SrPbMgMoO6 (I-4)

SrPbMgMoO6 was derived from Sr2MgMoO6 (I4/m) by replacing 50% of the Sr by Pb in an ordered pattern.

How was it computed?
PBEsol: plane-wave DFT (VASP), gave the structure
HSE06: hybrid DFT (our DFT code), at the PBEsol geometry
CHGNet 0.3.0: machine-learned potential, relaxed for itself

Computing times, on virtual CPUs of a shared Intel Xeon (Granite Rapids) server
Method | k-points | One run
PBEsol (VASP) | 6×6×6 | not given
r2SCAN+rVV10 (our DFT code) | 6×6×6 | 58 s on 1 CPU
HSE06 (our DFT code) | 4×4×4 | 4.2 min on 1 CPU
CHGNet 0.3.0 | n/a | under 1 s on 1 CPU
One run is the wall time to compute the 10-atom cell from scratch, at fixed geometry with those k-points, plus any analysis of its bands, orbitals and charges, which differs between methods.

Spin-orbit coupling is left out of the properties listed below, though the crystal holds Pb. In PBEsol, the conduction edge lies off the points of symmetry and was only roughly located, which at times puts the electron mass 10% or more off.

Where are the atoms?
The crystal is tetragonal (I-4). Its primitive cell in extended XYZ format, in Å:
10
Lattice="-2.7767 3.9946 -2.7767 2.7767 3.9946 2.7767 2.7767 -3.9946 -2.7767" pbc="T T T"
O 0 6.065 0
O 0 1.924 0
O 1.215 3.997 -1.666
O 1.562 0.003 -1.111
O 1.111 -0.003 -3.991
O 1.666 3.992 1.215
Mg 0 3.995 0
Pb 0 1.997 -2.777
Sr 2.777 1.997 0
Mo 0 0 0

What does the calculation predict?
Property | Method and value
Band gap (eV) | PBEsol gives 2.07, HSE06 gives 3.08
Formation energy (eV/atom) | PBEsol gives −2.344
Volume per atom (Å³) | PBEsol gives 12.32, CHGNet 0.3.0 gives 12.98
Bulk modulus (GPa) | CHGNet 0.3.0 gives 108
Harmonic-mean electron mass (m_e) | PBEsol gives 1.119
Harmonic-mean hole mass (m_e) | PBEsol gives 1.33

In PBEsol the gap is indirect; the valence edge is mainly O p and Pb s; the conduction edge is mainly Mo d.

What is known of its stability?
At 0 K, PBEsol finds it unstable, with imaginary vibration at the zone centre (down to 49i cm⁻¹).